Relaxed structures: Mg2SnGeO6

In Mg2SnGeO6, every Sn atom was replaced by Ti, Hf or W. Each began in the structure of Mg2SnGeO6, and the atoms and the lattice relaxed within its symmetry.

Mg2HfGeO6 (R3), relaxed in PBE (VASP):
{"group": "R3", "cell": {"a": 5.182, "c": 13.994}, "sites": [["Ge", "3a", 0, 0, 0.1495], ["Hf", "3a", 0, 0, 0.8563], ["Mg", "3a", 0, 0, 0.3573], ["Mg", "3a", 0, 0, 0.6438], ["O", "9b", 0.0062, 0.2941, 0.2454], ["O", "9b", 0.0066, 0.6327, 0.419]]}

Mg2TiGeO6 (R3), held on the lattice of Mg2SnGeO6, relaxed in PBE (VASP):
{"group": "R3", "cell": {"a": 5.18, "c": 14.019}, "sites": [["Ge", "3a", 0, 0, 0.1483], ["Mg", "3a", 0, 0, 0.3595], ["Mg", "3a", 0, 0, 0.6438], ["O", "9b", 0.0128, 0.6365, 0.4209], ["O", "9b", 0.0446, 0.3578, 0.9105], ["Ti", "3a", 0, 0, 0.8542]]}
